Relaxed structures: KAg3Se2

In KAg3Se2, a fraction x of the K atoms was replaced by Tl. Every composition used one cell of 12 atoms with 2 of these sites, and the atoms and the lattice relaxed.

KAg3Se2 (C2/m), relaxed in LAK (VASP):
{"group": "C2/m", "cell": {"a": 17.109, "b": 4.506, "c": 9.043, "beta": 116.9}, "sites": [["Ag", "4i", 0.0604, 0, 0.4058], ["Ag", "4i", 0.1003, 0.5, 0.6551], ["Ag", "4i", 0.186, 0.5, 0.4267], ["K", "4i", 0.1346, 0, 0.0417], ["Se", "4i", 0.0108, 0.5, 0.2135], ["Se", "4i", 0.2084, 0, 0.7166]]}

KTlAg6Se4 (Cm), relaxed in PBE (VASP):
{"group": "Cm", "cell": {"a": 16.644, "b": 4.398, "c": 8.993, "beta": 115.43}, "sites": [["Ag", "2a", 0.0563, 0, 0.3998], ["Ag", "2a", 0.0945, 0.5, 0.6496], ["Ag", "2a", 0.1855, 0.5, 0.428], ["Ag", "2a", 0.3136, 0, 0.562], ["Ag", "2a", 0.41, 0, 0.3575], ["Ag", "2a", 0.4463, 0.5, 0.6016], ["K", "2a", 0.3602, 0.5, 0.9477], ["Se", "2a", 0.013, 0.5, 0.2038], ["Se", "2a", 0.2024, 0, 0.6994], ["Se", "2a", 0.2998, 0.5, 0.2974], ["Se", "2a", 0.4871, 0, 0.7946], ["Tl", "2a", 0.1313, 0, 0.0586]]}

KTlAg6Se4 (Cm), relaxed in LAK (VASP):
{"group": "Cm", "cell": {"a": 17.107, "b": 4.516, "c": 9.064, "beta": 116.36}, "sites": [["Ag", "2a", 0.0607, 0, 0.406], ["Ag", "2a", 0.1006, 0.5, 0.6562], ["Ag", "2a", 0.1832, 0.5, 0.4155], ["Ag", "2a", 0.3107, 0, 0.5663], ["Ag", "2a", 0.4042, 0, 0.355], ["Ag", "2a", 0.4408, 0.5, 0.5995], ["K", "2a", 0.3648, 0.5, 0.9591], ["Se", "2a", 0.0102, 0.5, 0.2139], ["Se", "2a", 0.2072, 0, 0.7152], ["Se", "2a", 0.2963, 0.5, 0.2908], ["Se", "2a", 0.4867, 0, 0.7862], ["Tl", "2a", 0.1346, 0, 0.0362]]}

TlAg3Se2 (C2/m), relaxed in PBE (VASP):
{"group": "C2/m", "cell": {"a": 16.611, "b": 4.375, "c": 9.028, "beta": 115.66}, "sites": [["Ag", "4i", 0.0537, 0, 0.3984], ["Ag", "4i", 0.0922, 0.5, 0.6476], ["Ag", "4i", 0.1853, 0.5, 0.4357], ["Se", "4i", 0.0118, 0.5, 0.2015], ["Se", "4i", 0.2021, 0, 0.6995], ["Tl", "4i", 0.135, 0, 0.0631]]}

TlAg3Se2 (C2/m), relaxed in LAK (VASP):
{"group": "C2/m", "cell": {"a": 17.112, "b": 4.512, "c": 9.107, "beta": 115.69}, "sites": [["Ag", "4i", 0.0599, 0, 0.4028], ["Ag", "4i", 0.0968, 0.5, 0.6493], ["Ag", "4i", 0.1862, 0.5, 0.4271], ["Se", "4i", 0.013, 0.5, 0.2142], ["Se", "4i", 0.2035, 0, 0.7069], ["Tl", "4i", 0.1342, 0, 0.0368]]}
